Relaxed structures: PtNi2

Films of PtNi2 with (001) faces were cut to different thicknesses. Each has the bulk's composition, and bare surfaces. The in-plane lattice was held at the bulk's, and all atoms relaxed.

PtNi2 (I41/amd), spin-polarized, relaxed in PBEsol:
{"group": "I4_1/amd", "origin": 2, "cell": {"a": 3.631, "c": 21.972}, "sites": [["Ni", "8e", 0, 0.25, 0.1252], ["Ni", "8e", 0, 0.25, 0.2935], ["Pt", "8e", 0, 0.25, 0.7944]]}

PtNi2 (I41/amd), spin-polarized, relaxed in r2SCAN (doubtful):
{"group": "I4_1/amd", "origin": 2, "cell": {"a": 3.653, "c": 22.16}, "sites": [["Ni", "8e", 0, 0.25, 0.1252], ["Ni", "8e", 0, 0.25, 0.2939], ["Pt", "8e", 0, 0.25, 0.7945]]}

The (001) surface of PtNi2 (I41/amd), 5.5 Å film, spin-polarized, relaxed in PBEsol:
6
Lattice="3.631 0 0 0 3.631 0 0 0 16.5797" pbc="T T F"
Pt 1.815 0 6.525
Ni 0 1.815 6.614
Ni 0 0 8.29
Ni 1.815 1.815 8.29
Ni 0 1.815 9.966
Pt 1.815 0 10.054

The (001) surface of PtNi2 (I41/amd), 5.5 Å film, spin-polarized, relaxed in r2SCAN:
6
Lattice="3.6533 0 0 0 3.6533 0 0 0 16.5797" pbc="T T F"
Pt 1.827 0 6.521
Ni 0 1.827 6.632
Ni 0 0 8.29
Ni 1.827 1.827 8.29
Ni 0 1.827 9.948
Pt 1.827 0 10.059

The (001) surface of PtNi2 (I41/amd), 11.0 Å film, spin-polarized, relaxed in PBEsol:
12
Lattice="3.631 0 0 0 3.631 0 0 0 22.0725" pbc="T T F"
Pt 1.815 0 6.52
Ni 0 1.815 6.622
Ni 0 0 8.277
Ni 1.815 1.815 8.281
Pt 1.815 0 10.058
Ni 0 1.815 10.076
Pt 0 0 12.015
Ni 1.815 1.815 11.997
Ni 1.815 0 13.795
Ni 0 1.815 13.792
Ni 1.815 1.815 15.45
Pt 0 0 15.553

The (001) surface of PtNi2 (I41/amd), 11.0 Å film, spin-polarized, relaxed in r2SCAN:
12
Lattice="3.6533 0 0 0 3.6533 0 0 0 22.0725" pbc="T T F"
Pt 1.827 0 6.498
Ni 0 1.827 6.62
Ni 0 0 8.259
Ni 1.827 1.827 8.265
Pt 1.827 0 10.046
Ni 0 1.827 10.066
Pt 0 0 12.026
Ni 1.827 1.827 12.006
Ni 1.827 0 13.813
Ni 0 1.827 13.807
Ni 1.827 1.827 15.452
Pt 0 0 15.574

The (001) surface of PtNi2 (I41/amd), 16.5 Å film, spin-polarized, relaxed in PBEsol:
18
Lattice="3.631 0 0 0 3.631 0 0 0 27.5653" pbc="T T F"
Pt 1.815 0 6.517
Ni 0 1.815 6.621
Ni 0 0 8.277
Ni 1.815 1.815 8.28
Pt 1.815 0 10.057
Ni 0 1.815 10.076
Pt 0 0 12.012
Ni 1.815 1.815 11.99
Ni 1.815 0 13.786
Ni 0 1.815 13.779
Pt 0 0 15.553
Ni 1.815 1.815 15.575
Ni 1.815 0 17.49
Pt 0 1.815 17.508
Ni 0 0 19.288
Ni 1.815 1.815 19.285
Ni 1.815 0 20.944
Pt 0 1.815 21.049

The (001) surface of PtNi2 (I41/amd), 16.5 Å film, spin-polarized, relaxed in r2SCAN:
18
Lattice="3.6533 0 0 0 3.6533 0 0 0 27.5653" pbc="T T F"
Pt 1.827 0 6.478
Ni 0 1.827 6.606
Ni 0 0 8.242
Ni 1.827 1.827 8.244
Pt 1.827 0 10.025
Ni 0 1.827 10.05
Pt 0 0 12.004
Ni 1.827 1.827 11.991
Ni 1.827 0 13.79
Ni 0 1.827 13.776
Pt 0 0 15.562
Ni 1.827 1.827 15.574
Ni 1.827 0 17.515
Pt 0 1.827 17.54
Ni 0 0 19.324
Ni 1.827 1.827 19.321
Ni 1.827 0 20.96
Pt 0 1.827 21.087

The (001) surface of PtNi2 (I41/amd), 22.0 Å film, spin-polarized, relaxed in PBEsol:
24
Lattice="3.631 0 0 0 3.631 0 0 0 33.0582" pbc="T T F"
Pt 1.815 0 6.516
Ni 0 1.815 6.621
Ni 0 0 8.276
Ni 1.815 1.815 8.279
Pt 1.815 0 10.056
Ni 0 1.815 10.072
Pt 0 0 12.01
Ni 1.815 1.815 11.988
Ni 1.815 0 13.787
Ni 0 1.815 13.778
Pt 0 0 15.553
Ni 1.815 1.815 15.573
Ni 1.815 0 17.485
Pt 0 1.815 17.505
Ni 0 0 19.28
Ni 1.815 1.815 19.272
Pt 0 1.815 21.049
Ni 1.815 0 21.07
Ni 0 0 22.986
Pt 1.815 1.815 23.003
Ni 1.815 0 24.779
Ni 0 1.815 24.782
Ni 0 0 26.437
Pt 1.815 1.815 26.542

The (001) surface of PtNi2 (I41/amd), 22.0 Å film, spin-polarized, relaxed in r2SCAN:
24
Lattice="3.6533 0 0 0 3.6533 0 0 0 33.0582" pbc="T T F"
Pt 1.827 0 6.45
Ni 0 1.827 6.576
Ni 0 0 8.213
Ni 1.827 1.827 8.217
Pt 1.827 0 10
Ni 0 1.827 10.021
Pt 0 0 11.977
Ni 1.827 1.827 11.965
Ni 1.827 0 13.764
Ni 0 1.827 13.754
Pt 0 0 15.541
Ni 1.827 1.827 15.555
Ni 1.827 0 17.503
Pt 0 1.827 17.517
Ni 0 0 19.304
Ni 1.827 1.827 19.294
Ni 1.827 0 21.093
Pt 0 1.827 21.081
Ni 0 0 23.037
Pt 1.827 1.827 23.058
Ni 1.827 0 24.842
Ni 0 1.827 24.845
Ni 0 0 26.482
Pt 1.827 1.827 26.608
